Relaxed structures: HfZrTi2O8

In HfZrTi2O8, every Hf atom was replaced by Ge or Nb. Each began in the structure of HfZrTi2O8, and the atoms and the lattice relaxed within its symmetry.

GeZrTi2O8 (I-4m2), unstable to distortion according to a learned potential, relaxed in PBEsol (VASP):
{"group": "I-4m2", "cell": {"a": 6.512, "c": 6.556}, "sites": [["Ge", "2d", 0, 0.5, 0.75], ["O", "8i", 0, 0.2149, 0.6817], ["O", "8i", 0, 0.2993, 0.0665], ["Ti", "2b", 0, 0, 0.5], ["Ti", "2c", 0, 0.5, 0.25], ["Zr", "2a", 0, 0, 0]]}

GeZrTi2O8 (I-4m2), held on the lattice of HfZrTi2O8, relaxed in PBEsol (VASP):
{"group": "I-4m2", "cell": {"a": 6.764, "c": 6.341}, "sites": [["Ge", "2d", 0, 0.5, 0.75], ["O", "8i", 0, 0.2131, 0.6817], ["O", "8i", 0, 0.2971, 0.0678], ["Ti", "2b", 0, 0, 0.5], ["Ti", "2c", 0, 0.5, 0.25], ["Zr", "2a", 0, 0, 0]]}
